Relaxed structures: GaAl2N3

Films of GaAl2N3 with (100) faces were cut to different thicknesses. Each has the bulk's composition, and bare surfaces. Indices refer to the conventional cell of the ordered crystal (Cmc21). On the hexagonal axes of the simpler crystal in which Al and Ga aren't told apart, (100) is of the type {11-20}. The in-plane lattice was held at the bulk's, and all atoms relaxed.

The (100) surface of GaAl2N3 (Cmc21), 4.7 Å film, relaxed in PBEsol (Quantum ESPRESSO):
12
Lattice="5.4265 0 0 0 5.0616 0 0 0 16.207" pbc="T T F"
N 1.807 1.858 6.495
N 3.619 4.389 6.495
Al 1.988 0.083 6.69
Al 3.439 2.613 6.69
N 4.48 1.926 8.103
Ga 0.901 2.494 8.103
N 0.947 4.456 8.103
Ga 4.526 5.025 8.103
Al 1.988 0.083 9.517
Al 3.439 2.613 9.517
N 1.807 1.858 9.712
N 3.619 4.389 9.712

The (100) surface of GaAl2N3 (Cmc21), 9.4 Å film, relaxed in PBEsol (Quantum ESPRESSO):
24
Lattice="5.4265 0 0 0 5.0616 0 0 0 20.9079" pbc="T T F"
N 1.819 1.868 6.501
N 3.608 4.399 6.501
Al 1.99 0.1 6.723
Al 3.437 2.631 6.723
N 4.483 1.941 8.095
Ga 0.902 2.517 8.053
N 0.943 4.472 8.095
Ga 4.524 5.048 8.053
N 1.824 1.888 9.701
Al 3.609 2.517 9.696
N 3.602 4.419 9.701
Al 1.818 5.048 9.696
N 4.538 1.888 11.206
Al 0.895 2.517 11.212
N 0.889 4.419 11.206
Al 4.531 5.048 11.212
N 1.77 1.941 12.813
N 3.657 4.472 12.813
Ga 3.615 2.517 12.855
Ga 1.811 5.048 12.855
Al 4.703 0.1 14.184
Al 0.724 2.631 14.184
N 4.532 1.868 14.407
N 0.895 4.399 14.407

The (100) surface of GaAl2N3 (Cmc21), 14.1 Å film, relaxed in PBEsol (Quantum ESPRESSO):
36
Lattice="5.4265 0 0 0 5.0616 0 0 0 25.6088" pbc="T T F"
N 1.819 1.872 6.5
N 3.608 4.403 6.5
Al 1.989 0.104 6.722
Al 3.437 2.635 6.722
N 4.484 1.946 8.094
Ga 0.903 2.521 8.054
N 0.943 4.477 8.094
Ga 4.523 5.052 8.054
N 1.824 1.894 9.703
Al 3.608 2.523 9.691
N 3.603 4.425 9.703
Al 1.818 5.054 9.691
N 4.544 1.891 11.201
Al 0.9 2.521 11.224
N 0.882 4.421 11.201
Al 4.527 5.052 11.224
N 1.766 1.954 12.804
Ga 3.628 2.527 12.804
N 3.66 4.484 12.804
Ga 1.799 5.057 12.804
N 4.544 1.891 14.408
Al 0.9 2.521 14.385
N 0.882 4.421 14.408
Al 4.527 5.052 14.385
N 1.824 1.894 15.906
Al 3.608 2.523 15.918
N 3.603 4.425 15.906
Al 1.818 5.054 15.918
N 4.484 1.946 17.515
N 0.943 4.477 17.515
Ga 0.903 2.521 17.555
Ga 4.523 5.052 17.555
Al 1.989 0.104 18.887
Al 3.437 2.635 18.887
N 1.819 1.872 19.109
N 3.608 4.403 19.109
